Crystal record: Ir5Ni3 (I-4m2)

This crystal was derived from Co5Ni3 (I-4m2) by replacing Co by Ir.

PBEsol: plane-wave DFT (our DFT code), gave the structure
HSE06: hybrid DFT (our DFT code), at the PBEsol geometry
MACE-MPA-0: machine-learned potential, relaxed for itself
HSEsol: hybrid DFT (our DFT code), at the PBEsol geometry

Computing times, on virtual CPUs of a shared AMD EPYC server
Method | k-points | One run
PBEsol (our DFT code) | 10×10×10 | 94 s on 1 CPU
r2SCAN-L (VASP) | 10×10×10 | not given
r2SCAN (our DFT code) | 10×10×10 | 65 s on 1 CPU
HSE06 (our DFT code) | 8×8×8 | 2.8 min on 8 CPUs
HSEsol (our DFT code) | 8×8×8 | 1.7 min on 8 CPUs
MACE-MPA-0 | n/a | under 1 s on 1 CPU
PBEsol+DMFT (w2dynamics) | 10×10×10 | not given
One run is the wall time to compute the 8-atom cell from scratch, at fixed geometry with those k-points, plus any analysis of its bands, orbitals and charges, which differs between methods. DMFT's k-points and times are for primitive cells, which can have fewer atoms, and one run covers its bands and all the iterations of its loop.

The properties listed below are for a state with no moment on Ni. HSE06 tends to make a metal's bands too wide and its moments too large, so a GGA is often nearer to measurement. HSEsol tends to make a metal's bands too wide and its moments too large, so a GGA is often nearer to measurement. HSEsol is HSE06's screened hybrid on PBEsol in place of PBE. The density of states is a broadened average over interpolated bands, and can be 20% or more from the value at the Fermi level itself.

Tetragonal, I-4m2 (No. 119), with a = 3.701 Å, c = 14.988 Å
Ir 2a (0, 0, 0), 4e (0, 0, 0.2535), 4f (0, 1/2, 0.1214)
Ni 2b (0, 0, 1/2), 4f (1/2, 0, 0.1263)

Property | Method and value
Formation energy (eV/atom) | PBEsol gives 0.062, MACE-MPA-0 gives 0.040
Volume per atom (Å³) | PBEsol gives 12.83, MACE-MPA-0 gives 13.34
Bulk modulus (GPa) | MACE-MPA-0 gives 313
Density of states at E_F (states/eV per atom) | PBEsol gives 1.60, HSE06 gives 1.11, HSEsol gives 1.11

It has no band gap in PBEsol, and the states at the Fermi level are mainly Ir d and Ni d. It has none in HSE06 or HSEsol either. Dynamical mean-field theory (PBEsol+DMFT in w2dynamics; U = 8.5 eV and J = 0.93 eV on Ni d) describes the paramagnet at 600 K. Such results depend on U and J. The paramagnet is a Fermi liquid. It has a mass enhancement of 1.2 and no large unscreened d moment.

At 0 K, MACE-MPA-0 finds no imaginary vibration in a supercell of 32 atoms. In PBEsol it is unstable against its elements.